Relaxed structures: Ga4C

Biaxial strain was applied to Ga4C in the (0001) plane. Positive strain is tensile. The atoms and the rest of the lattice relaxed, so that the only stress is the imposed one.

Ga4C (R-3m), relaxed in r2SCAN (VASP):
{"group": "R-3m", "cell": {"a": 7.505, "c": 17.137}, "sites": [["C", "3b", 0, 0, 0.5], ["C", "6c", 0, 0, 0.4221], ["Ga", "18h", 0.0502, 0.5251, 0.3034], ["Ga", "18h", 0.0978, 0.5489, 0.5578]]}

Ga4C (R-3m), -1% biaxial strain in the (0001) plane, relaxed in r2SCAN (VASP):
{"group": "R-3m", "cell": {"a": 7.43, "c": 17.222}, "sites": [["C", "3b", 0, 0, 0.5], ["C", "6c", 0, 0, 0.4225], ["Ga", "18h", 0.0507, 0.5254, 0.3037], ["Ga", "18h", 0.0963, 0.5481, 0.5579]]}

Ga4C (R-3m), -1% biaxial strain in the (0001) plane, relaxed in PBE (GPAW):
{"group": "R-3m", "cell": {"a": 7.593, "c": 17.623}, "sites": [["C", "3b", 0, 0, 0.5], ["C", "6c", 0, 0, 0.4244], ["Ga", "18h", 0.0553, 0.5276, 0.3041], ["Ga", "18h", 0.0965, 0.5482, 0.5581]]}

Ga4C (R-3m), -0.5% biaxial strain in the (0001) plane, relaxed in r2SCAN (VASP):
{"group": "R-3m", "cell": {"a": 7.468, "c": 17.179}, "sites": [["C", "3b", 0, 0, 0.5], ["C", "6c", 0, 0, 0.4223], ["Ga", "18h", 0.0505, 0.5252, 0.3035], ["Ga", "18h", 0.097, 0.5485, 0.5579]]}

Ga4C (R-3m), -0.5% biaxial strain in the (0001) plane, relaxed in PBE (GPAW):
{"group": "R-3m", "cell": {"a": 7.631, "c": 17.577}, "sites": [["C", "3b", 0, 0, 0.5], ["C", "6c", 0, 0, 0.4241], ["Ga", "18h", 0.055, 0.5275, 0.3039], ["Ga", "18h", 0.0972, 0.5486, 0.558]]}

Ga4C (R-3m), +0.5% biaxial strain in the (0001) plane, relaxed in r2SCAN (VASP):
{"group": "R-3m", "cell": {"a": 7.543, "c": 17.098}, "sites": [["C", "3b", 0, 0, 0.5], ["C", "6c", 0, 0, 0.4219], ["Ga", "18h", 0.05, 0.525, 0.3033], ["Ga", "18h", 0.0985, 0.5492, 0.5578]]}

Ga4C (R-3m), +0.5% biaxial strain in the (0001) plane, relaxed in PBE (GPAW):
{"group": "R-3m", "cell": {"a": 7.708, "c": 17.487}, "sites": [["C", "3b", 0, 0, 0.5], ["C", "6c", 0, 0, 0.4237], ["Ga", "18h", 0.0546, 0.5273, 0.3036], ["Ga", "18h", 0.0987, 0.5494, 0.5579]]}

Ga4C (R-3m), +1% biaxial strain in the (0001) plane, relaxed in r2SCAN (VASP):
{"group": "R-3m", "cell": {"a": 7.58, "c": 17.058}, "sites": [["C", "3b", 0, 0, 0.5], ["C", "6c", 0, 0, 0.4217], ["Ga", "18h", 0.0497, 0.5249, 0.3031], ["Ga", "18h", 0.0991, 0.5496, 0.5577]]}

Ga4C (R-3m), +1% biaxial strain in the (0001) plane, relaxed in PBE (GPAW):
{"group": "R-3m", "cell": {"a": 7.746, "c": 17.444}, "sites": [["C", "3b", 0, 0, 0.5], ["C", "6c", 0, 0, 0.4235], ["Ga", "18h", 0.0544, 0.5272, 0.3035], ["Ga", "18h", 0.0995, 0.5497, 0.5579]]}

Ga4C (R-3m), +1% biaxial strain in the (0001) plane, other dimensions held, relaxed in r2SCAN (VASP):
{"group": "R-3m", "cell": {"a": 7.58, "c": 17.138}, "sites": [["C", "3b", 0, 0, 0.5], ["C", "6c", 0, 0, 0.422], ["Ga", "18h", 0.0499, 0.525, 0.3031], ["Ga", "18h", 0.0984, 0.5492, 0.5578]]}

Ga4C (R-3m), +1% biaxial strain in the (0001) plane, other dimensions held, relaxed in PBE (GPAW):
{"group": "R-3m", "cell": {"a": 7.746, "c": 17.533}, "sites": [["C", "3b", 0, 0, 0.5], ["C", "6c", 0, 0, 0.4239], ["Ga", "18h", 0.0547, 0.5273, 0.3034], ["Ga", "18h", 0.0987, 0.5493, 0.5581]]}
